Relaxed structures: Sn2PtS4Se2

In Sn2PtS4Se2, every Sn atom was replaced by Ti, V or Hf. Each began in the structure of Sn2PtS4Se2, and the atoms and the lattice relaxed within its symmetry.

Sn2PtS4Se2 (P3m1), relaxed in r2SCAN+D3(BJ):
{"group": "P3m1", "cell": {"a": 3.675, "c": 17.324}, "sites": [["Pt", "1a", 0, 0, 0.3404], ["S", "1b", "1/3", "2/3", 0.0953], ["S", "1b", "1/3", "2/3", 0.4086], ["S", "1b", "1/3", "2/3", 0.7385], ["S", "1c", "2/3", "1/3", 0.5702], ["Se", "1c", "2/3", "1/3", 0.2651], ["Se", "1c", "2/3", "1/3", 0.9174], ["Sn", "1a", 0, 0, 0.0104], ["Sn", "1a", 0, 0, 0.654]]}

Sn2PtS4Se2 (P3m1), relaxed in rVV10:
{"group": "P3m1", "cell": {"a": 3.768, "c": 16.86}, "sites": [["Pt", "1a", 0, 0, 0.3404], ["S", "1b", "1/3", "2/3", 0.1015], ["S", "1b", "1/3", "2/3", 0.4111], ["S", "1b", "1/3", "2/3", 0.741], ["S", "1c", "2/3", "1/3", 0.5649], ["Se", "1c", "2/3", "1/3", 0.2621], ["Se", "1c", "2/3", "1/3", 0.9145], ["Sn", "1a", 0, 0, 0.0122], ["Sn", "1a", 0, 0, 0.6525]]}

Ti2PtS4Se2 (P3m1), relaxed in r2SCAN+D3(BJ):
{"group": "P3m1", "cell": {"a": 3.505, "c": 17.026}, "sites": [["Pt", "1a", 0, 0, 0.3408], ["S", "1b", "1/3", "2/3", 0.0844], ["S", "1b", "1/3", "2/3", 0.4152], ["S", "1b", "1/3", "2/3", 0.7404], ["S", "1c", "2/3", "1/3", 0.5801], ["Se", "1c", "2/3", "1/3", 0.2581], ["Se", "1c", "2/3", "1/3", 0.9143], ["Ti", "1a", 0, 0, 0.0066], ["Ti", "1a", 0, 0, 0.66]]}

Ti2PtS4Se2 (P3m1), relaxed in rVV10:
{"group": "P3m1", "cell": {"a": 3.557, "c": 16.996}, "sites": [["Pt", "1a", 0, 0, 0.3418], ["S", "1b", "1/3", "2/3", 0.0854], ["S", "1b", "1/3", "2/3", 0.4178], ["S", "1b", "1/3", "2/3", 0.7408], ["S", "1c", "2/3", "1/3", 0.5787], ["Se", "1c", "2/3", "1/3", 0.2564], ["Se", "1c", "2/3", "1/3", 0.9125], ["Ti", "1a", 0, 0, 0.007], ["Ti", "1a", 0, 0, 0.6597]]}

V2PtS4Se2 (P3m1), spin-polarized, relaxed in rVV10:
{"group": "P3m1", "cell": {"a": 3.491, "c": 16.777}, "sites": [["Pt", "1a", 0, 0, 0.3435], ["S", "1b", "1/3", "2/3", 0.0822], ["S", "1b", "1/3", "2/3", 0.4224], ["S", "1b", "1/3", "2/3", 0.7417], ["S", "1c", "2/3", "1/3", 0.5803], ["Se", "1c", "2/3", "1/3", 0.254], ["Se", "1c", "2/3", "1/3", 0.9101], ["V", "1a", 0, 0, 0.0048], ["V", "1a", 0, 0, 0.661]]}

Hf2PtS4Se2 (P3m1), relaxed in rVV10:
{"group": "P3m1", "cell": {"a": 3.696, "c": 17.272}, "sites": [["Hf", "1a", 0, 0, 0.0093], ["Hf", "1a", 0, 0, 0.6572], ["Pt", "1a", 0, 0, 0.3402], ["S", "1b", "1/3", "2/3", 0.0917], ["S", "1b", "1/3", "2/3", 0.4113], ["S", "1b", "1/3", "2/3", 0.741], ["S", "1c", "2/3", "1/3", 0.5739], ["Se", "1c", "2/3", "1/3", 0.2615], ["Se", "1c", "2/3", "1/3", 0.9138]]}

V2PtS4Se2 (P3m1), held on the lattice of Sn2PtS4Se2, spin-polarized, relaxed in r2SCAN+D3(BJ):
{"group": "P3m1", "cell": {"a": 3.676, "c": 17.323}, "sites": [["Pt", "1a", 0, 0, 0.361], ["S", "1b", "1/3", "2/3", 0.0547], ["S", "1b", "1/3", "2/3", 0.4294], ["S", "1b", "1/3", "2/3", 0.7311], ["S", "1c", "2/3", "1/3", 0.589], ["Se", "1c", "2/3", "1/3", 0.2848], ["Se", "1c", "2/3", "1/3", 0.901], ["V", "1a", 0, 0, 0.6601], ["V", "1a", 0, 0, 0.989]]}

V2PtS4Se2 (P3m1), held on the lattice of Sn2PtS4Se2, spin-polarized, relaxed in rVV10:
{"group": "P3m1", "cell": {"a": 3.768, "c": 16.858}, "sites": [["Pt", "1a", 0, 0, 0.3439], ["S", "1b", "1/3", "2/3", 0.0731], ["S", "1b", "1/3", "2/3", 0.4154], ["S", "1b", "1/3", "2/3", 0.7337], ["S", "1c", "2/3", "1/3", 0.5881], ["Se", "1c", "2/3", "1/3", 0.2646], ["Se", "1c", "2/3", "1/3", 0.9152], ["V", "1a", 0, 0, 0.0054], ["V", "1a", 0, 0, 0.6606]]}
